Relaxed structures: Mn3NiN

In Mn3NiN, every Ni atom was replaced by Cu or Ga. Each began in the structure of Mn3NiN, and the atoms and the lattice relaxed within its symmetry.

Mn3GaN (P4/mmm), held on the lattice of Mn3NiN, spin-polarized, relaxed in PBEsol (Quantum ESPRESSO):
{"group": "P4/mmm", "cell": {"a": 3.75, "c": 3.719}, "sites": [["Ga", "1a", 0, 0, 0], ["Mn", "1c", 0.5, 0.5, 0], ["Mn", "2e", 0, 0.5, 0.5], ["N", "1d", 0.5, 0.5, 0.5]]}
